Computed properties of Ti3NbS8 (P-3m1)

Ti3NbS8 was built from TiS2 (P-3m1) by replacing 25% of the Ti by Nb in an ordered pattern.

Method
r2SCAN+D3(BJ): meta-GGA DFT (VASP), gave the structure
HSE06+D3(BJ): hybrid DFT (VASP), at the r2SCAN+D3(BJ) geometry
optPBE-vdW: plane-wave DFT (VASP), relaxed for itself

Computing times, on virtual CPUs of a shared Intel Xeon server
Method | k-points | One run
r2SCAN+D3(BJ) (VASP) | 6×6×6 | 2.1 min on 4 CPUs
optPBE-vdW (VASP) | 6×6×6 | 2.8 min on 6 CPUs
r2SCAN+rVV10 (VASP) | 6×6×6 | 7 min on 2 CPUs
HSE06+D3(BJ) (VASP) | 6×6×6 | 32 min on 16 CPUs
One run is the wall time to compute the 12-atom cell from scratch, at fixed geometry with those k-points, plus any analysis of its bands, orbitals and charges, which differs between methods. HSE06+D3(BJ) (VASP) takes its exact exchange from every second k-point along each axis.

The formation energy's elemental references include the S8 molecule. HSE06+D3(BJ) tends to make a metal's bands too wide and its moments too large, so a GGA is often nearer to measurement. optPBE-vdW is a nonlocal van der Waals functional whose exchange was fitted to molecular dimers. The density of states is a broadened average over interpolated bands, and can be 20% or more from the value at the Fermi level itself.

Structure
The crystal is trigonal (P-3m1). Its primitive cell in fractional coordinates:
a, b, c = 5.733, 6.781, 6.781 Å; α, β, γ = 60°, 90°, 90°
S 0.7474 0.663 0.1685
S 0.7536 0.6667 0.6667
S 0.7474 0.1685 0.1685
S 0.7474 0.1685 0.663
S 0.2526 0.8315 0.8315
S 0.2526 0.8315 0.337
S 0.2526 0.337 0.8315
S 0.2464 0.3333 0.3333
Nb 0 0 0
Ti 0 0 0.5
Ti 0 0.5 0
Ti 0 0.5 0.5

Properties
Method | Formation energy (eV/atom) | Volume per atom (Å³) | Density of states within 0.4 eV of E_F (states/eV per atom)
r2SCAN+D3(BJ) | −1.492 | 19.02 | 0.37
HSE06+D3(BJ) | n/a | n/a | 0.23
optPBE-vdW | −1.406 | 19.95 | 0.42

It has no band gap in r2SCAN+D3(BJ), and the states at the Fermi level are mainly Ti d and Nb d. It has none in HSE06+D3(BJ) either. The tight-binding model GFN1-xTB disagrees on the density of states within 0.4 eV of E_F, giving 1.28 states/eV per atom. Local-orbital LDA in the program SIESTA disagrees on the volume per atom, giving 17.53 Å³.

Stability
Its r2SCAN+D3(BJ) energy of mixing from TiS2 and NbS2 in the P-3m1 structure is +3 meV/atom.